Relaxed structures: HfZrVS6

In HfZrVS6, every Zr atom was replaced by Ti, Mo, Sn or Pt. Each began in the structure of HfZrVS6, and the atoms and the lattice relaxed within its symmetry.

HfZrVS6 (P312), spin-polarized, relaxed in rev-vdW-DF2 (VASP):
{"group": "P312", "cell": {"a": 6.084, "c": 5.728}, "sites": [["Hf", "1e", "2/3", "1/3", 0], ["S", "6l", 0.0155, 0.3519, 0.2532], ["V", "1c", "1/3", "2/3", 0], ["Zr", "1a", 0, 0, 0]]}

HfZrVS6 (P312), spin-polarized, relaxed in vdW-DF-C09 (SIESTA):
{"group": "P312", "cell": {"a": 6.044, "c": 5.633}, "sites": [["Hf", "1e", "2/3", "1/3", 0], ["S", "6l", 0.0148, 0.351, 0.2593], ["V", "1c", "1/3", "2/3", 0], ["Zr", "1a", 0, 0, 0]]}

HfTiVS6 (P312), spin-polarized, relaxed in rev-vdW-DF2 (VASP):
{"group": "P312", "cell": {"a": 5.913, "c": 5.698}, "sites": [["Hf", "1e", "2/3", "1/3", 0], ["S", "6l", 0.0165, 0.3386, 0.2533], ["Ti", "1a", 0, 0, 0], ["V", "1c", "1/3", "2/3", 0]]}

HfTiVS6 (P312), spin-polarized, relaxed in vdW-DF-C09 (SIESTA):
{"group": "P312", "cell": {"a": 5.882, "c": 5.607}, "sites": [["Hf", "1e", "2/3", "1/3", 0], ["S", "6l", 0.0159, 0.3383, 0.2591], ["Ti", "1a", 0, 0, 0], ["V", "1c", "1/3", "2/3", 0]]}

HfMoVS6 (P312), spin-polarized, relaxed in rev-vdW-DF2 (VASP):
{"group": "P312", "cell": {"a": 5.769, "c": 5.784}, "sites": [["Hf", "1e", "2/3", "1/3", 0], ["Mo", "1a", 0, 0, 0], ["S", "6l", 0.016, 0.3395, 0.2595], ["V", "1c", "1/3", "2/3", 0]]}

HfMoVS6 (P312), spin-polarized, relaxed in vdW-DF-C09 (SIESTA):
{"group": "P312", "cell": {"a": 5.739, "c": 5.688}, "sites": [["Hf", "1e", "2/3", "1/3", 0], ["Mo", "1a", 0, 0, 0], ["S", "6l", 0.0154, 0.3396, 0.2653], ["V", "1c", "1/3", "2/3", 0]]}

HfSnVS6 (P312), spin-polarized, relaxed in rev-vdW-DF2 (VASP):
{"group": "P312", "cell": {"a": 6.175, "c": 5.685}, "sites": [["Hf", "1e", "2/3", "1/3", 0], ["S", "6l", 0.0187, 0.3585, 0.252], ["Sn", "1a", 0, 0, 0], ["V", "1c", "1/3", "2/3", 0]]}

HfSnVS6 (P312), spin-polarized, relaxed in vdW-DF-C09 (SIESTA):
{"group": "P312", "cell": {"a": 6.162, "c": 5.544}, "sites": [["Hf", "1e", "2/3", "1/3", 0], ["S", "6l", 0.0182, 0.3616, 0.2605], ["Sn", "1a", 0, 0, 0], ["V", "1c", "1/3", "2/3", 0]]}

HfPtVS6 (P312), spin-polarized, relaxed in rev-vdW-DF2 (VASP):
{"group": "P312", "cell": {"a": 5.937, "c": 5.788}, "sites": [["Hf", "1e", "2/3", "1/3", 0], ["Pt", "1a", 0, 0, 0], ["S", "6l", 0.0207, 0.3392, 0.2475], ["V", "1c", "1/3", "2/3", 0]]}

HfPtVS6 (P312), spin-polarized, relaxed in vdW-DF-C09 (SIESTA):
{"group": "P312", "cell": {"a": 5.904, "c": 5.685}, "sites": [["Hf", "1e", "2/3", "1/3", 0], ["Pt", "1a", 0, 0, 0], ["S", "6l", 0.0197, 0.3398, 0.2543], ["V", "1c", "1/3", "2/3", 0]]}

HfPtVS6 (P312), held on the lattice of HfZrVS6, spin-polarized, relaxed in r2SCAN+D3(BJ) (VASP):
{"group": "P312", "cell": {"a": 6.116, "c": 5.755}, "sites": [["Hf", "1e", "2/3", "1/3", 0], ["Pt", "1a", 0, 0, 0], ["S", "6l", 0.0182, 0.3345, 0.2371], ["V", "1c", "1/3", "2/3", 0]]}

HfPtVS6 (P312), held on the lattice of HfZrVS6, spin-polarized, relaxed in rev-vdW-DF2 (VASP):
{"group": "P312", "cell": {"a": 6.084, "c": 5.728}, "sites": [["Hf", "1e", "2/3", "1/3", 0], ["Pt", "1a", 0, 0, 0], ["S", "6l", 0.0204, 0.3377, 0.2426], ["V", "1c", "1/3", "2/3", 0]]}

HfPtVS6 (P312), held on the lattice of HfZrVS6, spin-polarized, relaxed in vdW-DF-C09 (SIESTA):
{"group": "P312", "cell": {"a": 6.044, "c": 5.634}, "sites": [["Hf", "1e", "2/3", "1/3", 0], ["Pt", "1a", 0, 0, 0], ["S", "6l", 0.0195, 0.3383, 0.2496], ["V", "1c", "1/3", "2/3", 0]]}
